Relaxed structures: TaWMo2P4

The amount of As in strained TaWMo2P4 was varied, by putting it in place of one P atom (next to 2 Mo and 4 W) in cells of 32, 16 and 8 atoms. In each cell the atoms and the lattice normal to the strained plane relaxed.

TaWMo2P4 (Pmm2), under -0.8% of biaxial strain in the (001) plane (on the ordered crystal's own axes), relaxed in PBE (VASP):
{"group": "Pmm2", "cell": {"a": 3.201, "b": 3.234, "c": 11.418}, "sites": [["Mo", "1a", 0, 0, 0.0035], ["Mo", "1a", 0, 0, 0.4951], ["P", "1c", 0.5, 0, 0.1674], ["P", "1c", 0.5, 0, 0.6612], ["P", "1d", 0.5, 0.5, 0.4157], ["P", "1d", 0.5, 0.5, 0.9211], ["Ta", "1b", 0, 0.5, 0.751], ["W", "1b", 0, 0.5, 0.2516]]}

TaWMo2P4 (Pmm2), under -0.8% of biaxial strain in the (001) plane (on the ordered crystal's own axes), relaxed in r2SCAN+rVV10 (VASP):
{"group": "Pmm2", "cell": {"a": 3.201, "b": 3.234, "c": 11.312}, "sites": [["Mo", "1a", 0, 0, 0.0038], ["Mo", "1a", 0, 0, 0.4945], ["P", "1c", 0.5, 0, 0.1681], ["P", "1c", 0.5, 0, 0.6615], ["P", "1d", 0.5, 0.5, 0.4153], ["P", "1d", 0.5, 0.5, 0.9215], ["Ta", "1b", 0, 0.5, 0.7508], ["W", "1b", 0, 0.5, 0.251]]}

As substituting for P (next to 2 Mo and 4 W) in TaWMo2P4 (Pmm2), under -0.8% of biaxial strain in the (001) plane (on the ordered crystal's own axes), 6.25% As, relaxed in PBE (VASP):
{"group": "Fmm2", "cell": {"a": 6.468, "b": 12.803, "c": 22.948}, "sites": [["As", "4a", 0, 0, 0.0411], ["Mo", "8c", 0, 0.1248, 0.8775], ["Mo", "8c", 0, 0.125, 0.3772], ["Mo", "8c", 0, 0.1255, 0.6231], ["Mo", "8c", 0, 0.1263, 0.1255], ["P", "4a", 0, 0, 0.2945], ["P", "4a", 0, 0, 0.5415], ["P", "4a", 0, 0, 0.7946], ["P", "8b", 0.25, 0.25, 0.1652], ["P", "8b", 0.25, 0.25, 0.4162], ["P", "8c", 0, 0.2469, 0.0416], ["P", "8c", 0, 0.2497, 0.7945], ["P", "8d", 0.2486, 0, 0.6649], ["P", "8d", 0.2491, 0, 0.417], ["Ta", "16e", 0.25, 0.125, 0.2496], ["W", "16e", 0.2416, 0.127, 0.4978]]}

As substituting for P (next to 2 Mo and 4 W) in TaWMo2P4 (Pmm2), under -0.8% of biaxial strain in the (001) plane (on the ordered crystal's own axes), 12.5% As, relaxed in PBE (VASP):
16
Lattice="3.2007 -3.2342 0 3.2007 3.2342 0 -3.2007 0 11.5453" pbc="T T T"
P 1.6 0 1.943
As 4.801 0 1.903
W 3.201 -1.617 2.973
W 3.201 1.617 2.973
P 1.6 -1.617 4.83
P 1.6 1.617 4.83
Mo 0 0 5.725
Mo 3.201 0 5.725
P -1.6 0 7.633
P 1.6 0 7.631
Ta 0 -1.617 8.665
Ta 0 1.617 8.665
P 1.6 -1.604 10.602
P 1.6 1.604 10.602
Mo -3.172 0 11.526
Mo -0.028 0 11.526

As substituting for P (next to 2 Mo and 4 W) in TaWMo2P4 (Pmm2), under -0.8% of biaxial strain in the (001) plane (on the ordered crystal's own axes), 25% As, relaxed in PBE (VASP):
8
Lattice="-3.2007 0 0 0 -3.2342 0 0 0 11.6764" pbc="T T T"
As -1.6 0 1.932
W 0 -1.617 3.081
P -1.6 -1.617 4.919
Mo 0 0 5.805
P -1.6 0 7.716
Ta 0 -1.617 8.757
P -1.6 -1.617 10.688
Mo 0 0 11.592

As substituting for P (next to 2 Mo and 4 W) in TaWMo2P4 (Pmm2), under -0.8% of biaxial strain in the (001) plane (on the ordered crystal's own axes), 25% As, relaxed in r2SCAN+rVV10 (VASP):
8
Lattice="-3.2007 0 0 0 -3.2342 0 0 0 11.5455" pbc="T T T"
As -1.6 0 1.922
W 0 -1.617 3.029
P -1.6 -1.617 4.855
Mo 0 0 5.73
P -1.6 0 7.633
Ta 0 -1.617 8.658
P -1.6 -1.617 10.578
Mo 0 0 11.474
